Relaxed structures: Ag9In5

In Ag9In5, every In atom was replaced by Pd, Sn or Au. Each began in the structure of Ag9In5, and the atoms and the lattice relaxed within its symmetry.

Ag9Pd5 (P3m1), held on the lattice of Ag9In5, relaxed in PBEsol (VASP):
{"group": "P3m1", "cell": {"a": 2.999, "c": 35.28}, "sites": [["Ag", "1a", 0, 0, 0.2827], ["Ag", "1a", 0, 0, 0.4102], ["Ag", "1a", 0, 0, 0.649], ["Ag", "1a", 0, 0, 0.7772], ["Ag", "1a", 0, 0, 0.9051], ["Ag", "1c", "2/3", "1/3", 0.1021], ["Ag", "1c", "2/3", "1/3", 0.3465], ["Ag", "1c", "2/3", "1/3", 0.7129], ["Ag", "1c", "2/3", "1/3", 0.8416], ["Pd", "1a", 0, 0, 0.1625], ["Pd", "1a", 0, 0, 0.5296], ["Pd", "1c", "2/3", "1/3", 0.2213], ["Pd", "1c", "2/3", "1/3", 0.4718], ["Pd", "1c", "2/3", "1/3", 0.5875]]}
